Relaxed structures: Ti2O3

The amount of Sn in Ti2O3 was varied, by putting it in place of one Ti atom in cells of 40 and 10 atoms. In each cell the atoms and the lattice relaxed.

Sn substituting for Ti in Ti2O3 (R-3c), 6.25% Sn, relaxed in PBEsol (VASP):
{"group": "R3", "cell": {"a": 10.224, "c": 13.85}, "sites": [["O", "9b", 0.0043, 0.3489, 0.251], ["O", "9b", 0.0099, 0.7977, 0.5831], ["O", "9b", 0.01, 0.1645, 0.7519], ["O", "9b", 0.0123, 0.1748, 0.0826], ["O", "9b", 0.0137, 0.6799, 0.0835], ["O", "9b", 0.1545, 0.1508, 0.2523], ["O", "9b", 0.1657, 0.4886, 0.0873], ["O", "9b", 0.1695, 0.1629, 0.9154], ["Sn", "3a", 0, 0, 0.6264], ["Ti", "3a", 0, 0, 0.1574], ["Ti", "3a", 0, 0, 0.3502], ["Ti", "3a", 0, 0, 0.8459], ["Ti", "9b", 0.0001, 0.4975, 0.6542], ["Ti", "9b", 0.0089, 0.504, 0.8463], ["Ti", "9b", 0.1692, 0.8242, 0.6803], ["Ti", "9b", 0.1704, 0.3415, 0.4854]]}

Sn substituting for Ti in Ti2O3 (R-3c), 25% Sn, relaxed in PBEsol (VASP):
10
Lattice="2.6532 4.5954 0 2.6532 -4.5954 0 -2.6532 -1.5318 -4.5964" pbc="T T T"
Ti 0 -3.064 -4.316
O 0.945 -4.522 -3.339
O 0.791 -1.516 -3.339
O 0.917 1.443 -3.339
Ti 2.653 -1.532 -2.507
Ti 0 0 -2.141
O 2.281 -2.994 -1.11
O 4.105 -1.123 -1.11
O 1.573 -0.479 -1.11
Sn 2.653 1.532 -0.67
